Trigonal Li2NaTa3O9 from first principles

This crystal was modelled from K2NaTa3O9 (P-3m1; itself made from KTaO3 by substitution) by replacing K by Li.

We optimised the atoms and lattice with plane-wave HSE06 in our DFT code, keeping the symmetry. For comparison we relaxed it with r2SCAN (our DFT code), the hybrid HISS+SOC (our DFT code) and the machine-learned potential MACE-MPA-0.

Computing times, on virtual CPUs of a shared AMD EPYC server
Method | k-points | One run
HSE06 (our DFT code) | 5×5×4 | 63 s on 2 CPUs
HSE06 (VASP) | 3×3×3 | not given
r2SCAN (our DFT code) | 5×5×4 | 28 s on 1 CPU
mBJ (VASP) | 5×5×4 | not given
HISS+SOC (our DFT code) | 3×3×3 | 3.5 min on 2 CPUs
MACE-MPA-0 | n/a | under 1 s on 1 CPU
One run is the wall time to compute the 15-atom cell from scratch, at fixed geometry with those k-points, plus any analysis of its bands, orbitals and charges, which differs between methods. Semilocal runs correct the energies, forces and stresses of HSE06 (VASP) and HISS+SOC (our DFT code) for a coarse k-mesh, and a single run's time leaves them out.

An atom moved by 0.8 Å as the cell relaxed, so its bonds may not be those that it was built with. A machine-learned potential finds that this structure, once disturbed, distorts and gains at least 39 meV per atom. HISS is a doubly range-separated hybrid on PBE, with exact exchange only at middle range.

Property | HSE06 | r2SCAN | HISS+SOC | MACE-MPA-0
Band gap (eV) | 3.72 | 2.76 | 4.44 | n/a
Formation energy (eV/atom) | −2.687 | −2.824 | n/a | −2.771
Volume per atom (Å³) | 12.22 | 12.26 | 12.07 | 12.61
Harmonic-mean electron mass (m_e) | n/a | 0.457 | 0.439 | n/a
Harmonic-mean hole mass (m_e) | n/a | 1.69 | 1.47 | n/a
Highest TO phonon at Γ (cm⁻¹) | n/a | n/a | n/a | 979

In HSE06 the gap is indirect; the conduction edge is mainly Ta d.

At 0 K, PBEsol in our DFT code finds it unstable, with imaginary vibration at the zone centre (down to 118i cm⁻¹).

The crystal is trigonal, P-3m1 (No. 164), with a = 5.530 Å, c = 6.922 Å. Its sites are O 3f (0, 1/2, 1/2), 6i (0.3282, 0.1641, 0.170); Na 1b (0, 0, 1/2); Li 2d (1/3, 2/3, 0.292); Ta 2d (2/3, 1/3, 0.318), 1a (0, 0, 0).